Relaxed structures: Ni2MnGa

The outermost plane of Mn on both faces of a (100) film of Ni2MnGa was replaced by Sc, W or Re. The film has 16 atoms in its cell. They relaxed, at the in-plane lattice that an earlier step gave it.

A (100) film of Ni2MnGa, about 8 Å thick ({110} on the underlying tetragonal axes), spin-polarized, relaxed in PBEsol:
16
Lattice="3.7312 0 0 0 6.6627 0 0 0 18.5965" pbc="T T F"
Mn 1.866 0 6.408
Ga 1.866 3.331 6.409
Ni 0 1.764 6.617
Ni 0 4.898 6.617
Ga 0 0 8.33
Ni 1.866 1.663 8.372
Mn 0 3.331 8.387
Ni 1.866 5 8.372
Mn 1.866 0 10.21
Ni 0 1.669 10.224
Ni 0 4.994 10.224
Ga 1.866 3.331 10.266
Ni 1.866 1.567 11.98
Ni 1.866 5.096 11.98
Ga 0 0 12.188
Mn 0 3.331 12.189

A (100) film of Ni2MnGa, about 8 Å thick ({110} on the underlying tetragonal axes), with Sc for the outermost Mn, spin-polarized, relaxed in PBEsol:
16
Lattice="3.7312 0 0 0 6.6627 0 0 0 18.7825" pbc="T T F"
Sc 1.866 0 6.21
Ga 1.866 3.331 6.434
Ni 0 1.821 6.713
Ni 0 4.841 6.713
Ga 0 0 8.402
Ni 1.866 1.664 8.432
Ni 1.866 4.998 8.432
Mn 0 3.331 8.532
Mn 1.866 0 10.25
Ni 0 1.667 10.35
Ga 1.866 3.331 10.381
Ni 0 4.996 10.35
Ni 1.866 1.51 12.069
Ni 1.866 5.153 12.069
Ga 0 0 12.349
Sc 0 3.331 12.573

A (100) film of Ni2MnGa, about 8 Å thick ({110} on the underlying tetragonal axes), with W for the outermost Mn, spin-polarized, relaxed in PBEsol:
16
Lattice="3.7312 0 0 0 6.6627 0 0 0 18.7825" pbc="T T F"
Ga 1.866 3.331 6.426
W 1.866 0 6.524
Ni 0 1.65 6.664
Ni 0 5.013 6.664
Ni 1.866 1.638 8.389
Mn 0 3.331 8.431
Ni 1.866 5.025 8.389
Ga 0 0 8.526
Ga 1.866 3.331 10.256
Mn 1.866 0 10.351
Ni 0 1.694 10.393
Ni 0 4.969 10.393
Ni 1.866 1.681 12.118
Ni 1.866 4.981 12.118
W 0 3.331 12.258
Ga 0 0 12.357

A (100) film of Ni2MnGa, about 8 Å thick ({110} on the underlying tetragonal axes), with Re for the outermost Mn, spin-polarized, relaxed in PBEsol:
16
Lattice="3.7312 0 0 0 6.6627 0 0 0 18.7825" pbc="T T F"
Ga 1.866 3.331 6.442
Re 1.866 0 6.6
Ni 0 1.65 6.671
Ni 0 5.013 6.671
Ni 1.866 1.684 8.419
Mn 0 3.331 8.429
Ni 1.866 4.979 8.419
Ga 0 0 8.497
Ga 1.866 3.331 10.285
Mn 1.866 0 10.353
Ni 0 1.647 10.364
Ni 0 5.015 10.364
Ni 1.866 1.682 12.112
Ni 1.866 4.981 12.112
Re 0 3.331 12.182
Ga 0 0 12.341
